Relaxed structures: Si3Ge2C3

Films of Si3Ge2C3 with (110) faces were cut to different thicknesses. Each has the bulk's composition, and bare surfaces. Indices refer to the conventional cell of the ordered crystal (Fmm2). On the tetragonal axes of the simpler crystal in which Si, Ge and C aren't told apart, (110) is of the type {100}. The in-plane lattice was held at the bulk's, and all atoms relaxed.

The (110) surface of Si3Ge2C3 (Fmm2), 4.7 Å film, relaxed in PBEsol (GPAW):
16
Lattice="4.7494 0 0 0 9.3848 0 0 0 17.4856" pbc="T T F"
Ge 3.664 3.549 6.491
Si 0.75 1.67 7.136
Si 1.796 4.693 7.519
C 2.176 2.772 7.92
C 4.742 4.601 7.853
Ge 1.582 8.031 7.947
C 2.323 6.121 8.601
Si 4.091 6.102 8.63
Si 2.945 1.409 8.856
C 4.714 1.428 8.885
Ge 0.705 3.338 9.539
C 0.111 7.465 9.565
C 2.294 9.293 9.633
Si 0.491 0.001 9.967
Si 1.537 6.362 10.35
Ge 3.372 8.242 10.995

The (110) surface of Si3Ge2C3 (Fmm2), 7.1 Å film, relaxed in PBEsol (GPAW):
24
Lattice="4.7494 0 0 0 9.3848 0 0 0 19.856" pbc="T T F"
Ge 3.2 3.523 6.404
Si 1.503 5.356 6.919
Si 0.728 0.816 7.469
C 4.58 4.722 7.549
C 2.133 2.094 7.733
C 2.246 6.724 7.835
Ge 0.951 3.413 8.659
Si 3.761 6.035 8.666
Ge 1.285 8.164 8.742
Si 3.42 1.276 8.861
C 2.316 0.041 9.928
C 4.691 2.285 9.928
Si 2.316 4.794 9.928
C 4.691 7.175 9.928
Si 1.213 1.276 10.995
Ge 3.348 8.164 11.114
Ge 3.682 3.413 11.197
Si 0.872 6.035 11.19
C 2.386 6.724 12.021
C 2.5 2.094 12.123
C 0.053 4.722 12.307
Si 3.905 0.816 12.387
Si 3.13 5.356 12.937
Ge 1.433 3.523 13.452

The (110) surface of Si3Ge2C3 (Fmm2), 9.5 Å film, relaxed in PBEsol (GPAW):
32
Lattice="4.7494 0 0 0 9.3848 0 0 0 22.2264" pbc="T T F"
Ge 3.196 3.481 6.404
Si 1.536 5.323 6.912
C 4.613 4.661 7.524
Si 0.732 0.855 7.558
C 2.301 6.733 7.735
C 2.109 2.153 7.797
Si 3.76 5.958 8.597
Ge 1.299 8.14 8.654
Ge 0.903 3.434 8.762
Si 3.45 1.337 8.877
C 4.742 7.049 9.825
C 2.36 0.099 9.862
Si 2.377 4.757 9.947
C 4.637 2.305 10.073
Ge 3.404 8.108 10.861
Si 1.261 1.299 11.015
Si 0.968 5.992 11.211
Ge 3.574 3.415 11.365
C 2.342 6.997 12.154
Si 4.601 0.065 12.28
C 2.237 2.357 12.401
C 4.618 4.791 12.364
Si 3.529 6.03 13.349
Ge 1.326 8.127 13.465
Si 3.218 1.265 13.63
Ge 0.93 3.448 13.572
C 0.12 6.846 14.429
C 4.677 2.041 14.492
Si 1.497 5.548 14.669
C 2.366 9.354 14.703
Si 0.693 0.631 15.315
Ge 3.783 8.173 15.823

The (110) surface of Si3Ge2C3 (Fmm2), 11.9 Å film, relaxed in PBEsol (GPAW):
40
Lattice="4.7494 0 0 0 9.3848 0 0 0 24.5969" pbc="T T F"
Ge 3.191 3.472 6.43
Si 1.514 5.317 6.901
Si 0.71 0.867 7.488
C 4.599 4.664 7.526
C 2.112 2.136 7.807
C 2.259 6.699 7.802
Si 3.778 5.974 8.618
Ge 1.279 8.167 8.673
Ge 0.902 3.426 8.754
Si 3.458 1.309 8.875
C 2.376 0.05 9.857
Si 2.357 4.778 9.921
C 4.725 7.076 9.87
C 4.657 2.287 10.063
Si 1.291 1.246 10.962
Ge 3.361 8.105 10.954
Si 0.996 6.028 11.218
Ge 3.581 3.439 11.315
Si 4.662 0.037 12.298
C 2.287 2.254 12.298
C 4.662 4.861 12.298
C 2.287 7.003 12.298
Ge 0.993 3.439 13.282
Si 3.579 6.028 13.379
Si 3.283 1.246 13.634
Ge 1.214 8.105 13.643
C 4.667 2.287 14.534
C 2.199 0.05 14.74
Si 2.217 4.778 14.675
C 4.599 7.076 14.727
Si 1.117 1.309 15.722
Ge 3.672 3.426 15.843
Ge 3.296 8.167 15.924
Si 0.797 5.974 15.979
C 2.463 2.136 16.79
C 2.316 6.699 16.795
Si 3.864 0.867 17.109
C 4.725 4.664 17.071
Si 3.06 5.317 17.696
Ge 1.384 3.472 18.167
